Relaxed structures: In2Ga2SSe3

The amount of Pb in In2Ga2SSe3 was varied, by putting it in place of one In atom (site 1 of 2) in cells of 32 and 16 atoms. In each cell the atoms and the lattice relaxed.

In2Ga2SSe3 (P3m1), relaxed in PBE+D3(BJ) (VASP):
{"group": "P3m1", "cell": {"a": 3.852, "c": 16.256}, "sites": [["Ga", "1c", "2/3", "1/3", 0.6697], ["Ga", "1c", "2/3", "1/3", 0.8206], ["In", "1b", "1/3", "2/3", 0.1666], ["In", "1b", "1/3", "2/3", 0.3378], ["S", "1b", "1/3", "2/3", 0.6105], ["Se", "1b", "1/3", "2/3", 0.8907], ["Se", "1c", "2/3", "1/3", 0.0811], ["Se", "1c", "2/3", "1/3", 0.423]]}

Pb substituting for In (site 1 of 2) in In2Ga2SSe3 (P3m1), 12.5% Pb, spin-polarized, relaxed in PBE+D3(BJ) (VASP):
{"group": "P3m1", "cell": {"a": 7.736, "c": 16.396}, "sites": [["Ga", "1c", "2/3", "1/3", 0.671], ["Ga", "1c", "2/3", "1/3", 0.8206], ["Ga", "3d", 0.1668, 0.3335, 0.6709], ["Ga", "3d", 0.1669, 0.3337, 0.8208], ["In", "1a", 0, 0, 0.1497], ["In", "3d", 0.0029, 0.5014, 0.1676], ["In", "3d", 0.0032, 0.5016, 0.3382], ["Pb", "1a", 0, 0, 0.3374], ["S", "1a", 0, 0, 0.6128], ["S", "3d", 0.5001, 0.0002, 0.6127], ["Se", "1a", 0, 0, 0.8896], ["Se", "1c", "2/3", "1/3", 0.0854], ["Se", "1c", "2/3", "1/3", 0.4201], ["Se", "3d", 0.1727, 0.3455, 0.4273], ["Se", "3d", 0.1739, 0.3477, 0.0771], ["Se", "3d", 0.5001, 0.0003, 0.8899]]}

Pb substituting for In (site 1 of 2) in In2Ga2SSe3 (P3m1), 25% Pb, spin-polarized, relaxed in PBE+D3(BJ) (VASP):
16
Lattice="3.8458 0 0 -1.9229 3.3306 0 0 0 32.418" pbc="T T T"
Se 1.911 0.836 1.325
In -0.012 1.946 2.76
Pb 1.911 0.836 5.382
Se 1.911 3.057 7.055
S -0.012 1.946 9.864
Ga 1.911 0.836 10.826
Ga 1.911 0.836 13.282
Se -0.012 1.946 14.425
Se 1.911 0.836 17.513
In -0.012 1.946 18.907
In -0.012 1.946 21.689
Se 1.911 0.836 23.077
S -0.012 1.946 26.122
Ga 1.911 0.836 27.09
Ga 1.911 0.836 29.544
Se -0.012 1.946 30.686
